Sn2ZnCd3SSe5 (P3m1)

This crystal was built from Mg2Zn4SSe5 (P3m1; itself made from ZnSe by substitution) by replacing 75% of the Zn by Cd in an ordered pattern, then replacing Mg by Sn.

We optimised the atoms and lattice with plane-wave PBE in our DFT code, keeping the symmetry. We then ran the hybrid HSE06 (VASP) on the result. For comparison we relaxed it with the machine-learned potential PET-OMAD-S.

Computing times, on virtual CPUs of a shared Intel Xeon (Granite Rapids) server
Method | k-points | One run
PBE (our DFT code) | 7×7×1 | 2.9 min on 1 CPU
LAK (VASP) | 7×7×1 | not given
HSE06 (VASP) | 4×4×1 | not given
PET-OMAD-S | n/a | under 1 s on 1 CPU
One run is the wall time to compute the 12-atom cell from scratch, at fixed geometry with those k-points, plus any analysis of its bands, orbitals and charges, which differs between methods.

A machine-learned potential finds that this structure, once disturbed, distorts and gains at least 53 meV per atom. The HSE06 k-mesh misses a band edge, which was reached by a step of 0.18 eV along the PBE bands. The formation energy's elemental references include the S8 molecule. In PBE, the valence edge lies off the points of symmetry and was only roughly located, which at times puts the hole mass 10% or more off.

The crystal is trigonal (P3m1). Its primitive cell in extended XYZ format, in Å:
12
Lattice="-2.1322 3.693 0 -2.1322 -3.693 0 0 0 23.0591" pbc="T T T"
Sn -2.132 -1.231 15.173
Sn -2.132 1.231 19.725
S -2.132 -1.231 3.354
Cd -2.132 -1.231 0.752
Cd -2.132 -1.231 7.351
Cd -2.132 1.231 11.014
Zn -2.132 1.231 3.9
Se -2.132 1.231 6.422
Se -2.132 -1.231 10.069
Se -2.132 1.231 13.749
Se -2.132 -1.231 18.26
Se -2.132 1.231 22.819

Zn has 3 S at 2.52 and 1 Se at 2.52 Å; Sn has 4 Se at 2.84 to 3.09 Å.

Property | Method and value
Band gap (eV) | PBE gives 0.47, HSE06 gives 1.05
Formation energy (eV/atom) | PBE gives −0.482, PET-OMAD-S gives −0.429
Volume per atom (Å³) | PBE gives 30.26, PET-OMAD-S gives 28.57
Harmonic-mean electron mass (m_e) | PBE gives 0.226
Harmonic-mean hole mass (m_e) | PBE gives 0.96

In PBE the gap is indirect; the valence edge is mainly Se p.

At 0 K, PBE finds a vibration that is very soft or unstable.